Relaxed structures: In4P3As

Biaxial strain was applied to In4P3As in the (001) plane. Positive strain is tensile. Indices refer to the conventional cell of the ordered crystal (Cm). On the hexagonal axes of the simpler crystal in which P and As aren't told apart, (001) is of the type {10-11}. The atoms and the rest of the lattice relaxed, so that the only stress is the imposed one.

In4P3As (Cm), relaxed in rSCAN (VASP):
{"group": "Cm", "cell": {"a": 15.593, "b": 4.201, "c": 7.274, "beta": 117.79}, "sites": [["As", "2a", 0.4367, 0, 0.104], ["In", "2a", 0.0001, 0.5, 0.8283], ["In", "2a", 0.0037, 0, 0.3418], ["In", "2a", 0.246, 0, 0.9137], ["In", "2a", 0.2507, 0.5, 0.4166], ["P", "2a", 0.186, 0.5, 0.0202], ["P", "2a", 0.1893, 0, 0.5221], ["P", "2a", 0.4376, 0.5, 0.6034]]}

In4P3As (Cm), +0.5% biaxial strain in the (001) plane, relaxed in r2SCAN (VASP):
{"group": "Cm", "cell": {"a": 15.578, "b": 4.225, "c": 7.265, "beta": 117.33}, "sites": [["As", "2a", 0.4369, 0, 0.7689], ["In", "2a", 0.0002, 0.5, 0.1717], ["In", "2a", 0.0035, 0, 0.6644], ["In", "2a", 0.2465, 0, 0.5786], ["In", "2a", 0.2505, 0.5, 0.0846], ["P", "2a", 0.186, 0.5, 0.3536], ["P", "2a", 0.1892, 0, 0.8576], ["P", "2a", 0.4373, 0.5, 0.2706]]}

In4P3As (Cm), +0.5% biaxial strain in the (001) plane, relaxed in PBEsol (VASP):
{"group": "Cm", "cell": {"a": 15.505, "b": 4.209, "c": 7.232, "beta": 117.32}, "sites": [["As", "2a", 0.4368, 0, 0.7686], ["In", "2a", 0.0001, 0.5, 0.1717], ["In", "2a", 0.0038, 0, 0.6644], ["In", "2a", 0.2462, 0, 0.5783], ["In", "2a", 0.2505, 0.5, 0.0847], ["P", "2a", 0.1859, 0.5, 0.3535], ["P", "2a", 0.1894, 0, 0.8581], ["P", "2a", 0.4373, 0.5, 0.2706]]}

In4P3As (Cm), +0.5% biaxial strain in the (001) plane, relaxed in rSCAN (VASP):
{"group": "Cm", "cell": {"a": 15.568, "b": 4.221, "c": 7.26, "beta": 117.34}, "sites": [["As", "2a", 0.4369, 0, 0.7688], ["In", "2a", 0, 0.5, 0.1715], ["In", "2a", 0.0038, 0, 0.6647], ["In", "2a", 0.2464, 0, 0.5784], ["In", "2a", 0.2504, 0.5, 0.0847], ["P", "2a", 0.1859, 0.5, 0.3534], ["P", "2a", 0.1893, 0, 0.8577], ["P", "2a", 0.4373, 0.5, 0.2708]]}

In4P3As (Cm), +1% biaxial strain in the (001) plane, relaxed in r2SCAN (VASP):
{"group": "Cm", "cell": {"a": 15.548, "b": 4.247, "c": 7.252, "beta": 116.85}, "sites": [["As", "2a", 0.4369, 0, 0.7683], ["In", "2a", 0.0003, 0.5, 0.1714], ["In", "2a", 0.0035, 0, 0.664], ["In", "2a", 0.2465, 0, 0.5785], ["In", "2a", 0.2505, 0.5, 0.0843], ["P", "2a", 0.186, 0.5, 0.3548], ["P", "2a", 0.189, 0, 0.8587], ["P", "2a", 0.4373, 0.5, 0.2701]]}

In4P3As (Cm), +1% biaxial strain in the (001) plane, relaxed in PBEsol (VASP):
{"group": "Cm", "cell": {"a": 15.474, "b": 4.23, "c": 7.219, "beta": 116.84}, "sites": [["As", "2a", 0.4368, 0, 0.768], ["In", "2a", 0.0002, 0.5, 0.1713], ["In", "2a", 0.0038, 0, 0.6639], ["In", "2a", 0.2462, 0, 0.5781], ["In", "2a", 0.2505, 0.5, 0.0845], ["P", "2a", 0.1859, 0.5, 0.3548], ["P", "2a", 0.1893, 0, 0.8593], ["P", "2a", 0.4373, 0.5, 0.27]]}

In4P3As (Cm), +1% biaxial strain in the (001) plane, relaxed in rSCAN (VASP):
{"group": "Cm", "cell": {"a": 15.537, "b": 4.242, "c": 7.246, "beta": 116.86}, "sites": [["As", "2a", 0.4368, 0, 0.7682], ["In", "2a", 0.0003, 0.5, 0.1712], ["In", "2a", 0.0036, 0, 0.6639], ["In", "2a", 0.2464, 0, 0.5784], ["In", "2a", 0.2506, 0.5, 0.0845], ["P", "2a", 0.186, 0.5, 0.3548], ["P", "2a", 0.1891, 0, 0.8588], ["P", "2a", 0.4374, 0.5, 0.2701]]}

In4P3As (Cm), +1.5% biaxial strain in the (001) plane, relaxed in r2SCAN (VASP):
{"group": "Cm", "cell": {"a": 15.519, "b": 4.268, "c": 7.239, "beta": 116.37}, "sites": [["As", "2a", 0.4369, 0, 0.7678], ["In", "2a", 0.0004, 0.5, 0.171], ["In", "2a", 0.0035, 0, 0.6636], ["In", "2a", 0.2465, 0, 0.5783], ["In", "2a", 0.2505, 0.5, 0.084], ["P", "2a", 0.186, 0.5, 0.356], ["P", "2a", 0.1889, 0, 0.8598], ["P", "2a", 0.4373, 0.5, 0.2695]]}

In4P3As (Cm), +1.5% biaxial strain in the (001) plane, relaxed in PBEsol (VASP):
{"group": "Cm", "cell": {"a": 15.443, "b": 4.251, "c": 7.206, "beta": 116.35}, "sites": [["As", "2a", 0.4368, 0, 0.7675], ["In", "2a", 0.0003, 0.5, 0.171], ["In", "2a", 0.0037, 0, 0.6635], ["In", "2a", 0.2462, 0, 0.578], ["In", "2a", 0.2506, 0.5, 0.0842], ["P", "2a", 0.1859, 0.5, 0.3561], ["P", "2a", 0.1891, 0, 0.8604], ["P", "2a", 0.4373, 0.5, 0.2694]]}

In4P3As (Cm), +1.5% biaxial strain in the (001) plane, relaxed in rSCAN (VASP):
{"group": "Cm", "cell": {"a": 15.509, "b": 4.263, "c": 7.236, "beta": 116.39}, "sites": [["As", "2a", 0.437, 0, 0.7674], ["In", "2a", 0.0002, 0.5, 0.1705], ["In", "2a", 0.0038, 0, 0.6632], ["In", "2a", 0.2465, 0, 0.5784], ["In", "2a", 0.2503, 0.5, 0.0847], ["P", "2a", 0.1858, 0.5, 0.3563], ["P", "2a", 0.1892, 0, 0.8603], ["P", "2a", 0.4372, 0.5, 0.2692]]}

In4P3As (Cm), +1.5% biaxial strain in the (001) plane, other dimensions held, relaxed in r2SCAN (VASP):
{"group": "Cm", "cell": {"a": 15.682, "b": 4.268, "c": 7.301, "beta": 117.05}, "sites": [["As", "2a", 0.4369, 0, 0.7685], ["In", "2a", 0.0004, 0.5, 0.1717], ["In", "2a", 0.0034, 0, 0.6642], ["In", "2a", 0.2466, 0, 0.5788], ["In", "2a", 0.2505, 0.5, 0.0843], ["P", "2a", 0.186, 0.5, 0.3544], ["P", "2a", 0.1889, 0, 0.858], ["P", "2a", 0.4373, 0.5, 0.2702]]}

In4P3As (Cm), +1.5% biaxial strain in the (001) plane, other dimensions held, relaxed in PBEsol (VASP):
{"group": "Cm", "cell": {"a": 15.612, "b": 4.251, "c": 7.27, "beta": 117.06}, "sites": [["As", "2a", 0.4369, 0, 0.7683], ["In", "2a", 0.0003, 0.5, 0.1717], ["In", "2a", 0.0036, 0, 0.6641], ["In", "2a", 0.2463, 0, 0.5784], ["In", "2a", 0.2505, 0.5, 0.0845], ["P", "2a", 0.1859, 0.5, 0.3543], ["P", "2a", 0.1892, 0, 0.8584], ["P", "2a", 0.4373, 0.5, 0.2702]]}

In4P3As (Cm), +1.5% biaxial strain in the (001) plane, other dimensions held, relaxed in rSCAN (VASP):
{"group": "Cm", "cell": {"a": 15.671, "b": 4.263, "c": 7.297, "beta": 117.06}, "sites": [["As", "2a", 0.437, 0, 0.7688], ["In", "2a", 0.0005, 0.5, 0.1722], ["In", "2a", 0.0034, 0, 0.664], ["In", "2a", 0.2465, 0, 0.5786], ["In", "2a", 0.2503, 0.5, 0.0842], ["P", "2a", 0.1861, 0.5, 0.3543], ["P", "2a", 0.1889, 0, 0.8578], ["P", "2a", 0.4373, 0.5, 0.2701]]}
